Relaxed structures: Ga2AlSb3

In Ga2AlSb3, every Ga atom was replaced by B or In. Each began in the structure of Ga2AlSb3, and the atoms and the lattice relaxed within its symmetry.

Ga2AlSb3 (C2221), relaxed in vdW-DF-cx (SIESTA):
{"group": "C222_1", "cell": {"a": 6.192, "b": 18.576, "c": 6.192}, "sites": [["Al", "4b", 0, 0.4166, 0.75], ["Ga", "4b", 0, 0.0835, 0.75], ["Ga", "4b", 0, 0.2496, 0.25], ["Sb", "4a", 0.2489, 0, 0.5], ["Sb", "8c", 0.25, 0.3332, 0.4989]]}

B2AlSb3 (C2221), relaxed in r2SCAN (our DFT code):
{"group": "C222_1", "cell": {"a": 5.63, "b": 16.557, "c": 5.566}, "sites": [["Al", "4b", 0, 0.414, 0.25], ["B", "4b", 0, 0.0868, 0.25], ["B", "4b", 0, 0.2466, 0.75], ["Sb", "4a", 0.2045, 0, 0], ["Sb", "8c", 0.234, 0.1733, 0.4707]]}

B2AlSb3 (C2221), relaxed in PBEsol (our DFT code):
{"group": "C222_1", "cell": {"a": 5.604, "b": 16.444, "c": 5.534}, "sites": [["Al", "4b", 0, 0.4139, 0.25], ["B", "4b", 0, 0.087, 0.25], ["B", "4b", 0, 0.2461, 0.75], ["Sb", "4a", 0.2019, 0, 0], ["Sb", "8c", 0.2335, 0.1737, 0.4692]]}

In2AlSb3 (C2221), relaxed in vdW-DF-cx (SIESTA):
{"group": "C222_1", "cell": {"a": 6.45, "b": 19.323, "c": 6.445}, "sites": [["Al", "4b", 0, 0.4193, 0.25], ["In", "4b", 0, 0.0828, 0.25], ["In", "4b", 0, 0.2525, 0.75], ["Sb", "4a", 0.233, 0.5, 0.5], ["Sb", "8c", 0.2422, 0.3369, 0.0153]]}

In2AlSb3 (C2221), held on the lattice of Ga2AlSb3, relaxed in r2SCAN (our DFT code):
{"group": "C222_1", "cell": {"a": 6.148, "b": 18.445, "c": 6.149}, "sites": [["Al", "4b", 0, 0.4187, 0.75], ["In", "4b", 0, 0.0821, 0.75], ["In", "4b", 0, 0.257, 0.25], ["Sb", "4a", 0.2292, 0.5, 0], ["Sb", "8c", 0.2483, 0.3371, 0.5212]]}

In2AlSb3 (C2221), held on the lattice of Ga2AlSb3, relaxed in PBEsol (our DFT code):
{"group": "C222_1", "cell": {"a": 6.127, "b": 18.38, "c": 6.127}, "sites": [["Al", "4b", 0, 0.4113, 0.75], ["In", "4b", 0, 0.0747, 0.75], ["In", "4b", 0, 0.269, 0.25], ["Sb", "4a", 0.209, 0.5, 0], ["Sb", "8c", 0.2252, 0.1636, 0.0277]]}

In2AlSb3 (C2221), held on the lattice of Ga2AlSb3, relaxed in vdW-DF-cx (SIESTA):
{"group": "C222_1", "cell": {"a": 6.192, "b": 18.577, "c": 6.192}, "sites": [["Al", "4b", 0, 0.4129, 0.75], ["In", "4b", 0, 0.0762, 0.75], ["In", "4b", 0, 0.2667, 0.25], ["Sb", "4a", 0.2133, 0.5, 0], ["Sb", "8c", 0.2304, 0.1635, 0.0266]]}
